Crystal record: Sc2TaMn3 (P4/mmm)

This crystal was built from Ti2TaMn3 (P4/mmm) by replacing Ti by Sc.

Method
We optimised the atoms and lattice with plane-wave PBEsol in VASP, keeping the symmetry. We then ran r2SCAN (Quantum ESPRESSO) on the result. For comparison we relaxed it with the machine-learned potential MACE-MPA-0.

Computing times, on virtual CPUs of a shared Intel Xeon server
Method | k-points | One run
PBEsol (VASP) | 12×12×4 | not given
r2SCAN (Quantum ESPRESSO) | 12×12×4 | 11 min on 16 CPUs
MACE-MPA-0 | n/a | under 1 s on 1 CPU
One run is the wall time to compute the 6-atom cell from scratch, at fixed geometry with those k-points, plus any analysis of its bands, orbitals and charges, which differs between methods.

In a related crystal, the spin moment per atom still moved on a denser k-mesh. The formation energy's elemental references include antiferromagnetic fcc Mn. The density of states is a broadened average over interpolated bands, and can be 20% or more from the value at the Fermi level itself. Bulk Sc2TaMn3 was computed with parallel spins. At its relaxed geometry under PBEsol, one antiparallel start ends about 55 meV per magnetic atom higher, and no other order was tried.

Structure
The crystal is tetragonal (P4/mmm). Its primitive cell in JSON:
{"lattice_angstrom": [[3.0706, 0.0, 0.0], [0.0, 3.0706, 0.0], [0.0, 0.0, 9.5881]], "species": ["Sc", "Sc", "Mn", "Mn", "Mn", "Ta"], "fractional": [[0.0, 0.0, 0.3229], [0.0, 0.0, 0.6771], [0.5, 0.5, 0.5], [0.5, 0.5, 0.1483], [0.5, 0.5, 0.8517], [0.0, 0.0, 0.0]]}

Stability
At 0 K, MACE-MPA-0 finds it unstable, with imaginary vibration in a supercell of 24 atoms (down to 53i cm⁻¹).

Properties
Property | PBEsol | MACE-MPA-0 | r2SCAN
Formation energy (eV/atom) | 0.003 | −0.046 | n/a
Spin moment per atom (μB) | 0.56 | n/a | 0.62
Volume per atom (Å³) | 15.07 | 15.88 | n/a
Bulk modulus (GPa) | n/a | 75 | n/a
Density of states at E_F (states/eV per atom) | 1.18 | n/a | 1.20

It has no band gap in PBEsol, and the states at the Fermi level are mainly Mn d.